Relaxed structures: Ca3Cu7Ga2

In Ca3Cu7Ga2, one Ga atom in 6 was replaced by Si or Ge. All runs used one cell of 36 atoms, in which the atoms and the lattice relaxed.

Ca3Cu7Ga2 (C2/m), relaxed in r2SCAN (our DFT code):
{"group": "C2/m", "cell": {"a": 9.111, "b": 5.26, "c": 8.788, "beta": 110.32}, "sites": [["Ca", "2a", 0, 0, 0], ["Ca", "4i", 0.1424, 0, 0.4276], ["Cu", "2d", 0, 0.5, 0.5], ["Cu", "4i", 0.0786, 0.5, 0.2448], ["Cu", "8j", 0.1672, 0.2551, 0.7552], ["Ga", "4i", 0.1689, 0.5, 0.0071]]}

Ca3Cu7Ga2 (C2/m), relaxed in SOGGA (VASP):
{"group": "C2/m", "cell": {"a": 9.014, "b": 5.201, "c": 8.738, "beta": 110.18}, "sites": [["Ca", "2a", 0, 0, 0], ["Ca", "4i", 0.1421, 0, 0.4267], ["Cu", "2d", 0, 0.5, 0.5], ["Cu", "4i", 0.0796, 0.5, 0.2454], ["Cu", "8j", 0.1673, 0.2537, 0.7546], ["Ga", "4i", 0.1685, 0.5, 0.0055]]}

Si substituting for Ga in Ca3Cu7Ga2 (C2/m), 1 in 6, relaxed in r2SCAN (our DFT code):
36
Lattice="2.6389 1.5236 8.1839 -7.9048 4.5702 -0.0037 -7.8994 -4.5607 -0.0074" pbc="T T T"
Ca -10.559 -0.007 -0.005
Ga -7.94 1.505 0.05
Ga -5.266 -2.991 0.053
Ga -2.592 1.499 0.056
Cu -13.163 -0.035 1.934
Cu -6.545 2.311 1.944
Cu -3.986 2.313 1.942
Cu -9.194 -2.258 2.001
Cu -6.613 -2.257 2.001
Cu -7.901 -0.023 2.001
Cu -2.63 -0.035 2.005
Cu -11.827 2.301 2.001
Cu -9.244 2.303 2.001
Ca -10.539 0.005 3.503
Ca -5.266 0.012 3.489
Ca -7.896 4.567 3.489
Cu -7.909 -1.509 4.099
Cu -10.534 3.039 4.099
Cu -5.258 3.054 4.081
Ca -13.166 1.529 4.665
Ca -7.902 1.527 4.673
Ca -2.633 1.528 4.673
Cu -9.212 -0.759 6.238
Cu -6.606 -0.765 6.169
Cu -3.922 -0.777 6.173
Cu -10.537 1.536 6.238
Cu -5.264 1.561 6.167
Cu -0.002 1.556 6.177
Cu -9.239 3.796 6.169
Cu -6.554 3.794 6.167
Cu -3.953 3.807 6.236
Si -10.535 0.007 8.12
Ga -5.264 0.009 8.117
Ga -7.898 4.57 8.117
Ca -13.143 1.522 8.166
Ca -2.627 1.552 8.173

Si substituting for Ga in Ca3Cu7Ga2 (C2/m), 1 in 6, relaxed in PBEsol (our DFT code):
36
Lattice="2.6169 1.5108 8.1462 -7.8361 4.5288 -0.004 -7.8321 -4.5219 -0.0079" pbc="T T T"
Ga -5.221 -2.97 0.041
Ca -10.467 -0.008 -0.005
Ga -7.869 1.492 0.039
Ga -2.574 1.488 0.045
Cu -13.049 -0.029 1.935
Cu -6.494 2.286 1.943
Cu -3.944 2.288 1.942
Cu -9.122 -2.244 1.998
Cu -6.549 -2.243 1.999
Cu -7.832 -0.016 1.999
Cu -2.608 -0.026 2.002
Cu -11.731 2.275 1.998
Cu -9.157 2.279 1.999
Ca -10.447 0.004 3.481
Ca -5.22 0.011 3.468
Ca -7.827 4.526 3.468
Cu -7.841 -1.496 4.079
Cu -10.443 3.01 4.079
Cu -5.212 3.026 4.062
Ca -13.053 1.514 4.649
Ca -7.834 1.512 4.657
Ca -2.61 1.514 4.657
Cu -6.542 -0.756 6.134
Cu -3.895 -0.766 6.138
Cu -5.218 1.538 6.132
Cu -0.002 1.534 6.142
Cu -9.152 3.765 6.134
Cu -6.504 3.765 6.132
Cu -9.134 -0.752 6.198
Cu -10.445 1.518 6.198
Cu -3.917 3.774 6.198
Si -10.442 0.007 8.09
Ga -5.219 0.009 8.091
Ca -13.03 1.507 8.128
Ca -2.604 1.537 8.136
Ga -7.829 4.529 8.091

Si substituting for Ga in Ca3Cu7Ga2 (C2/m), 1 in 6, relaxed in SOGGA (VASP):
36
Lattice="2.6086 1.5061 8.1453 -7.8166 4.5179 -0.0029 -7.8122 -4.5104 -0.0059" pbc="T T T"
Ga -5.208 -2.967 0.039
Ca -10.439 -0.006 -0.004
Ga -7.846 1.491 0.037
Ga -2.57 1.486 0.042
Cu -13.018 -0.028 1.937
Cu -6.48 2.279 1.945
Cu -3.935 2.281 1.943
Cu -9.1 -2.239 1.998
Cu -6.532 -2.24 1.998
Cu -7.813 -0.015 1.998
Cu -2.603 -0.024 2.001
Cu -11.703 2.269 1.998
Cu -9.134 2.272 1.998
Ca -10.421 0.004 3.48
Ca -5.208 0.01 3.467
Ca -7.809 4.515 3.467
Cu -7.822 -1.493 4.079
Cu -10.418 3.004 4.079
Cu -5.2 3.018 4.063
Ca -13.021 1.51 4.654
Ca -7.815 1.509 4.661
Ca -2.605 1.51 4.66
Cu -6.527 -0.754 6.136
Cu -3.887 -0.764 6.14
Cu -5.206 1.533 6.136
Cu -0.003 1.529 6.143
Cu -9.131 3.756 6.136
Cu -6.489 3.756 6.136
Cu -9.113 -0.749 6.2
Cu -10.419 1.513 6.2
Cu -3.907 3.765 6.198
Si -10.417 0.006 8.097
Ga -5.207 0.007 8.095
Ca -13.001 1.504 8.131
Ca -2.6 1.53 8.136
Ga -7.811 4.518 8.095

Si substituting for Ga in Ca3Cu7Ga2 (C2/m), 1 in 6, relaxed in HSE06 (our DFT code):
36
Lattice="2.6805 1.5476 8.3432 -8.0228 4.6596 -0.0091 -7.9989 -4.6181 -0.0183" pbc="T T T"
Ga -5.328 -3.012 0.048
Ca -10.717 0.007 -0.018
Ga -8.053 1.545 0.044
Ga -2.614 1.524 0.057
Cu -13.341 -0.009 1.939
Cu -9.317 -2.276 2.024
Cu -6.698 -2.276 2.023
Cu -8.006 -0.006 2.021
Cu -2.662 -0.031 2.032
Cu -11.994 2.361 2.024
Cu -9.373 2.361 2.021
Cu -6.638 2.362 1.971
Cu -4.044 2.361 1.957
Ca -10.682 0.027 3.542
Ca -5.336 0.025 3.535
Ca -8.011 4.658 3.535
Cu -8.013 -1.512 4.172
Cu -10.681 3.108 4.172
Cu -5.331 3.117 4.154
Ca -13.345 1.583 4.755
Ca -8.01 1.57 4.769
Ca -2.668 1.561 4.773
Cu -6.686 -0.759 6.284
Cu -3.968 -0.778 6.297
Cu -5.336 1.601 6.292
Cu 0.001 1.584 6.306
Cu -9.364 3.881 6.284
Cu -6.646 3.87 6.292
Cu -9.332 -0.752 6.364
Cu -10.682 1.586 6.364
Cu -4.008 3.88 6.358
Si -10.683 0.027 8.26
Ga -5.331 0.023 8.268
Ca -13.305 1.572 8.306
Ca -2.657 1.601 8.325
Ga -8.01 4.663 8.268

Ge substituting for Ga in Ca3Cu7Ga2 (C2/m), 1 in 6, relaxed in r2SCAN (our DFT code):
36
Lattice="2.6409 1.5248 8.2154 -7.9122 4.575 -0.0035 -7.9062 -4.5646 -0.0071" pbc="T T T"
Ga -5.271 -2.986 0.055
Ga -7.955 1.502 0.053
Ga -2.588 1.496 0.059
Cu -9.201 -2.259 2.007
Cu -6.62 -2.26 2.01
Cu -13.177 -0.011 1.99
Cu -7.903 -0.025 2.007
Cu -2.634 -0.035 2.013
Cu -11.836 2.305 2.007
Cu -9.252 2.311 2.007
Cu -6.572 2.301 2.002
Cu -3.971 2.302 1.997
Ca -10.542 0.009 3.509
Ca -5.271 0.005 3.508
Ca 0.003 0.001 3.512
Cu -7.911 -1.512 4.109
Cu -10.544 3.048 4.109
Cu -5.267 3.055 4.099
Ca -13.181 1.532 4.684
Ca -7.904 1.532 4.691
Ca -2.637 1.527 4.691
Cu -9.194 -0.774 6.211
Cu -6.607 -0.768 6.195
Cu -3.927 -0.772 6.2
Cu -1.335 -0.77 6.199
Cu -10.546 1.568 6.211
Cu -5.273 1.558 6.197
Cu 0.002 1.553 6.203
Cu -6.566 3.798 6.197
Cu -3.983 3.796 6.211
Ge -10.544 0.008 8.143
Ga -5.269 0.008 8.152
Ca -13.153 1.522 8.2
Ca -7.93 1.517 8.207
Ca -2.631 1.556 8.207
Ga -7.906 4.576 8.152

Ge substituting for Ga in Ca3Cu7Ga2 (C2/m), 1 in 6, relaxed in PBEsol (our DFT code):
36
Lattice="2.6197 1.5124 8.1758 -7.8438 4.5338 -0.0042 -7.8393 -4.526 -0.0083" pbc="T T T"
Ga -5.226 -2.969 0.042
Ca -10.477 -0.007 -0.008
Ga -7.881 1.491 0.041
Ga -2.573 1.487 0.047
Cu -9.129 -2.245 2.002
Cu -6.556 -2.247 2.005
Cu -13.063 -0.007 1.987
Cu -7.835 -0.018 2.003
Cu -2.612 -0.026 2.009
Cu -11.741 2.279 2.002
Cu -9.165 2.286 2.003
Cu -6.52 2.277 1.999
Cu -3.93 2.279 1.995
Ca -10.45 0.008 3.486
Ca -5.225 0.005 3.485
Ca 0.003 0.001 3.489
Cu -7.843 -1.5 4.086
Cu -10.453 3.02 4.086
Cu -5.221 3.027 4.079
Ca -5.224 -3.017 4.67
Ca -7.837 1.517 4.674
Ca -2.613 1.513 4.674
Cu -9.122 -0.764 6.172
Cu -6.545 -0.758 6.158
Cu -3.9 -0.763 6.161
Cu -1.317 -0.76 6.162
Cu -10.455 1.544 6.172
Cu -5.226 1.536 6.159
Cu 0.001 1.532 6.166
Cu -6.515 3.768 6.159
Cu -3.941 3.766 6.174
Ge -10.451 0.008 8.116
Ga -5.223 0.008 8.122
Ga -7.837 4.535 8.122
Ca -13.043 1.509 8.158
Ca -2.607 1.538 8.166

Ge substituting for Ga in Ca3Cu7Ga2 (C2/m), 1 in 6, relaxed in SOGGA (VASP):
36
Lattice="2.6111 1.5075 8.1733 -7.8235 4.5227 -0.0031 -7.8185 -4.514 -0.0063" pbc="T T T"
Ga -5.212 -2.964 0.04
Ca -10.447 -0.005 -0.007
Ga -7.858 1.49 0.039
Ga -2.569 1.485 0.043
Cu -9.106 -2.24 2.001
Cu -6.538 -2.242 2.003
Cu -13.031 -0.006 1.986
Cu -7.816 -0.017 2.002
Cu -2.606 -0.024 2.007
Cu -11.712 2.274 2.001
Cu -9.142 2.279 2.002
Cu -6.504 2.271 1.997
Cu -3.922 2.272 1.992
Ca -10.424 0.008 3.484
Ca -5.212 0.005 3.483
Ca 0.002 0.001 3.486
Cu -7.823 -1.497 4.087
Cu -10.427 3.013 4.087
Cu -5.208 3.02 4.08
Ca -13.034 1.513 4.67
Ca -7.817 1.513 4.676
Ca -2.607 1.509 4.676
Cu -9.1 -0.76 6.175
Cu -6.528 -0.756 6.159
Cu -3.891 -0.761 6.163
Cu -1.314 -0.759 6.162
Cu -10.427 1.539 6.175
Cu -5.213 1.532 6.161
Cu 0 1.527 6.166
Cu -6.499 3.759 6.161
Cu -3.929 3.758 6.176
Ge -10.426 0.007 8.12
Ga -5.211 0.007 8.124
Ga -7.819 4.523 8.124
Ca -13.013 1.506 8.16
Ca -2.602 1.531 8.166

Ge substituting for Ga in Ca3Cu7Ga2 (C2/m), 1 in 6, relaxed in HSE06 (our DFT code):
36
Lattice="2.6832 1.5491 8.3771 -8.0293 4.6605 -0.0089 -8.0079 -4.6233 -0.0178" pbc="T T T"
Ga -5.335 -3.016 0.05
Ga -8.066 1.541 0.047
Ga -2.617 1.523 0.059
Cu -9.324 -2.28 2.03
Cu -6.706 -2.281 2.031
Cu -13.356 0.009 1.998
Cu -8.01 -0.01 2.027
Cu -2.667 -0.031 2.04
Cu -4.029 2.349 2.016
Cu -12.004 2.361 2.03
Cu -9.381 2.365 2.027
Cu -6.664 2.35 2.03
Ca -10.684 0.029 3.55
Ca -5.341 0.016 3.555
Ca -8.024 4.663 3.555
Cu -8.016 -1.518 4.182
Cu -10.69 3.113 4.182
Cu -5.338 3.115 4.173
Ca -13.361 1.579 4.775
Ca -8.011 1.573 4.79
Ca -2.672 1.559 4.793
Cu -9.316 -0.769 6.336
Cu -6.688 -0.764 6.313
Cu -3.975 -0.774 6.325
Cu -1.344 -0.774 6.322
Cu -10.691 1.613 6.336
Cu -5.344 1.595 6.323
Cu 0.004 1.58 6.334
Cu -6.658 3.871 6.323
Cu -4.036 3.867 6.336
Ge -10.689 0.026 8.288
Ga -5.337 0.02 8.305
Ca -13.322 1.57 8.342
Ga -8.018 4.664 8.305
Ca -8.041 1.555 8.358
Ca -2.661 1.598 8.36
